Magnetic moments of Fe2VO3F3 (Pmn21)

The starting structure is that of VOF (Pmn21), with the V on one of its sites replaced by Fe.

VASP relaxed the atoms and the lattice in PBE+U, with PBE PAW potentials (O, F, V_pv, Fe_pv), a 520 eV cutoff, Gaussian smearing of 0.05 eV, U = 3.25 eV on V d, U = 5.3 eV on Fe d and 3×5×5 k-points along the computed cell's own vectors. r2SCAN was run once at that geometry, with no U, from the same starting spins. The spins are collinear and spin–orbit coupling is left out, so no moment has an orbital part. An atom's moment is the part within a sphere round it, so the atoms' moments needn't add up to the cell's. In a test, such moments on V to Ni lay typically 0.2 to 0.4 μB from measured ordered moments. In a test, a search of spin orders like the one below ended with antiparallel spins for three in four known antiferromagnets, and with parallel ones for seven in eight ferromagnets.

Computing times, on virtual CPUs of a shared Intel Xeon server
Method | k-points | Work | Runs | Total CPU time
PBE+U (VASP) | 3×5×5 | 1 cell of 18 atoms, relaxed | 8 | 12 h
r2SCAN (VASP) | 3×5×5 | 1 cell of 18 atoms, fixed geometry | 1 | 1.7 h
A total includes any relaxation, mostly from another method's geometry, and further runs for band edges, spin states, other properties or references, whose cells and meshes can differ.

The PBE+U formation energy is against the pure elements, each relaxed by the same method but with no U on V or Fe. It includes the fitted corrections of Wang et al. (2021) that the Materials Project uses: −0.687 eV for each O, −0.462 eV for each F, −1.700 eV for each V and −2.256 eV for each Fe. In a test on known compounds, such values lay typically 0.05 eV per atom from measured enthalpies, and over 0.18 in one case of ten. It doesn't show whether the crystal is stable against other compounds.

Property | Method and value
Net spin moment of the 18-atom cell | PBE+U gives 0.00 μB, r2SCAN gives 0.00 μB
Formation energy | PBE+U gives −2.358 eV/atom
Volume | PBE+U gives 11.83 Å³ per atom

In PBE+U the state given has antiparallel spins that cancel, and a gap at the computed k-points. Its spins started with sizes of 5 μB on Fe. The crystal was first relaxed from a start with parallel spins, and two other patterns of signs were then tried at that geometry. The lower lay 4 meV per atom of Fe below the first state, so it was relaxed in its turn and is the one given. The first had parallel spins, with a net moment of 16.00 μB for this cell. So small a difference leaves the true order open. The relaxation kept the symmetry of the atoms and their starting spins. Any distortions of under 0.02 Å were then averaged out.

The crystal is orthorhombic (Pmn21). Its 18-atom cell in POSCAR format:
Fe2VO3F3
1.0
9.3627 0 0
0 4.7676 0
0 0 4.7684
O F V Fe
6 6 2 4
Direct
0.1491 0.5706 0.1891
0.8509 0.5706 0.1891
0 0.0449 0.2772
0.6491 0.4294 0.6891
0.3509 0.4294 0.6891
0.5 0.9551 0.7772
0.5 0.5185 0.2125
0.6523 0.0489 0.2945
0.3477 0.0489 0.2945
0 0.4815 0.7125
0.8477 0.9511 0.7945
0.1523 0.9511 0.7945
0 0.7521 0.0648
0.5 0.2479 0.5648
0.666 0.7375 0.9892
0.334 0.7375 0.9892
0.834 0.2625 0.4892
0.166 0.2625 0.4892

Spin moments in μB, in the same order of atoms:
PBE+U: 0.00 0.00 0.00 0.00 0.00 0.00 0.00 0.00 0.00 0.00 0.00 0.00 0.00 0.00 3.75 −3.75 −3.75 3.75
r2SCAN: 0.01 −0.01 0.00 0.01 −0.01 0.00 0.00 0.00 0.00 0.00 0.00 0.00 0.00 0.00 3.70 −3.70 −3.70 3.70